Relaxed structures: W2N3

In W2N3, one W atom in 16 was replaced by Cr or Nb. All runs used one cell of 40 atoms, in which the atoms and the lattice relaxed.

Cr substituting for W in W2N3 (P63/mmc), 1 in 16, relaxed in r2SCAN+rVV10:
{"group": "P3m1", "cell": {"a": 5.761, "c": 15.329}, "sites": [["Cr", "1a", 0, 0, 0.6612], ["N", "1a", 0, 0, 0.0825], ["N", "1a", 0, 0, 0.2503], ["N", "1a", 0, 0, 0.4182], ["N", "1c", "2/3", "1/3", 0.5818], ["N", "1c", "2/3", "1/3", 0.7477], ["N", "1c", "2/3", "1/3", 0.9161], ["N", "3d", 0.0001, 0.5001, 0.0825], ["N", "3d", 0.0003, 0.5002, 0.418], ["N", "3d", 0.1618, 0.3237, 0.5861], ["N", "3d", 0.1664, 0.3329, 0.9162], ["N", "3d", 0.1672, 0.3344, 0.7493], ["N", "3d", 0.5001, 0.0001, 0.2503], ["W", "1a", 0, 0, 0.8424], ["W", "1c", "2/3", "1/3", 0.1551], ["W", "1c", "2/3", "1/3", 0.3454], ["W", "3d", 0.0002, 0.5001, 0.844], ["W", "3d", 0.0029, 0.5014, 0.653], ["W", "3d", 0.1666, 0.3333, 0.3453], ["W", "3d", 0.1667, 0.3333, 0.1552]]}

Cr substituting for W in W2N3 (P63/mmc), 1 in 16, relaxed in rVV10:
{"group": "P3m1", "cell": {"a": 5.851, "c": 15.404}, "sites": [["Cr", "1a", 0, 0, 0.66], ["N", "1a", 0, 0, 0.0813], ["N", "1a", 0, 0, 0.2503], ["N", "1a", 0, 0, 0.4194], ["N", "1c", "2/3", "1/3", 0.5807], ["N", "1c", "2/3", "1/3", 0.7477], ["N", "1c", "2/3", "1/3", 0.9173], ["N", "3d", 0.0001, 0.5, 0.0813], ["N", "3d", 0.0004, 0.5002, 0.4193], ["N", "3d", 0.1622, 0.3244, 0.5849], ["N", "3d", 0.1665, 0.333, 0.9173], ["N", "3d", 0.1671, 0.3342, 0.7495], ["N", "3d", 0.5001, 0.0001, 0.2503], ["W", "1a", 0, 0, 0.8431], ["W", "1c", "2/3", "1/3", 0.154], ["W", "1c", "2/3", "1/3", 0.3466], ["W", "3d", 0.0002, 0.5001, 0.8451], ["W", "3d", 0.0028, 0.5014, 0.6517], ["W", "3d", 0.1666, 0.3333, 0.3465], ["W", "3d", 0.1667, 0.3333, 0.1541]]}

Nb substituting for W in W2N3 (P63/mmc), 1 in 16, relaxed in r2SCAN+rVV10:
{"group": "P3m1", "cell": {"a": 5.797, "c": 15.334}, "sites": [["N", "1a", 0, 0, 0.0833], ["N", "1a", 0, 0, 0.2505], ["N", "1a", 0, 0, 0.4178], ["N", "1c", "2/3", "1/3", 0.5837], ["N", "1c", "2/3", "1/3", 0.7502], ["N", "1c", "2/3", "1/3", 0.9164], ["N", "3d", 0.0001, 0.5, 0.0832], ["N", "3d", 0.0001, 0.5001, 0.2503], ["N", "3d", 0.1665, 0.333, 0.9167], ["N", "3d", 0.1679, 0.3359, 0.7512], ["N", "3d", 0.1733, 0.3466, 0.5822], ["N", "3d", 0.5003, 0.0005, 0.4174], ["Nb", "1a", 0, 0, 0.6477], ["W", "1a", 0, 0, 0.8427], ["W", "1c", "2/3", "1/3", 0.1553], ["W", "1c", "2/3", "1/3", 0.3452], ["W", "3d", 0.0009, 0.5004, 0.6556], ["W", "3d", 0.0011, 0.5005, 0.8452], ["W", "3d", 0.1667, 0.3333, 0.1553], ["W", "3d", 0.1667, 0.3334, 0.3453]]}

Nb substituting for W in W2N3 (P63/mmc), 1 in 16, relaxed in rVV10:
{"group": "P3m1", "cell": {"a": 5.886, "c": 15.411}, "sites": [["N", "1a", 0, 0, 0.0819], ["N", "1a", 0, 0, 0.2504], ["N", "1a", 0, 0, 0.4189], ["N", "1c", "2/3", "1/3", 0.5826], ["N", "1c", "2/3", "1/3", 0.7504], ["N", "1c", "2/3", "1/3", 0.9177], ["N", "3d", 0.0001, 0.5001, 0.2502], ["N", "3d", 0.0001, 0.5001, 0.0819], ["N", "3d", 0.1665, 0.3329, 0.918], ["N", "3d", 0.1678, 0.3357, 0.7513], ["N", "3d", 0.1729, 0.3458, 0.5812], ["N", "3d", 0.5003, 0.0005, 0.4185], ["Nb", "1a", 0, 0, 0.6474], ["W", "1a", 0, 0, 0.844], ["W", "1c", "2/3", "1/3", 0.154], ["W", "1c", "2/3", "1/3", 0.3461], ["W", "3d", 0.0009, 0.5004, 0.6545], ["W", "3d", 0.0011, 0.5005, 0.8463], ["W", "3d", 0.1667, 0.3333, 0.1541], ["W", "3d", 0.1667, 0.3334, 0.3463]]}
